Tetragonal Ca5Bi2OSe from first principles

Ca5Bi2OSe was modelled from Ba5Bi2OSe (P4/mmm) by replacing Ba by Ca.

We optimised the atoms and lattice with plane-wave r2SCAN in VASP, keeping the symmetry. We then ran the hybrid HSE06 (VASP) on the result. For comparison we relaxed it with PBEsol (VASP) and the machine-learned potential MACE-MPA-0.

Computing times, on virtual CPUs of a shared Intel Xeon server
Method | k-points | One run
r2SCAN (VASP) | 7×7×3 | 5.5 min on 2 CPUs
PBEsol (VASP) | 7×7×3 | 2.9 min on 1 CPU
LAK (VASP) | 7×7×3 | 8.1 min on 2 CPUs
HSE06 (VASP) | 4×4×2 | 11 min on 16 CPUs
MACE-MPA-0 | n/a | under 1 s on 1 CPU
One run is the wall time to compute the 9-atom cell from scratch, at fixed geometry with those k-points, plus any analysis of its bands, orbitals and charges, which differs between methods.

Spin-orbit coupling is left out of the properties listed below, though the crystal holds Bi.

Property | r2SCAN | HSE06 | PBEsol | MACE-MPA-0
Band gap (eV) | 1.26 | 1.58 | 0.77 | n/a
Formation energy (eV/atom) | −1.824 | n/a | −1.640 | −1.617
Volume per atom (Å³) | 27.00 | n/a | 26.21 | 27.93
Bulk modulus (GPa) | 49 | n/a | 49 | 39
Harmonic-mean electron mass (m_e) | 0.248 | n/a | n/a | n/a
Harmonic-mean hole mass (m_e) | 0.22 | n/a | n/a | n/a
Shear modulus (GPa) | 33 | n/a | 32 | 30
Debye temperature from elasticity (K) | 288 | n/a | 280 | 273

In r2SCAN the gap is direct; the valence edge is mainly Bi p; the conduction edge is mainly Ca d.

At 0 K, MACE-MPA-0 finds no imaginary vibration in a supercell of 36 atoms.

The crystal is tetragonal, P4/mmm (No. 123), with a = 4.654 Å, c = 11.219 Å. Its sites are O 1d (1/2, 1/2, 1/2); Se 1c (1/2, 1/2, 0); Ca 1a (0, 0, 0), 2e (0, 1/2, 1/2), 2h (1/2, 1/2, 0.2554); Bi 2g (0, 0, 0.2904).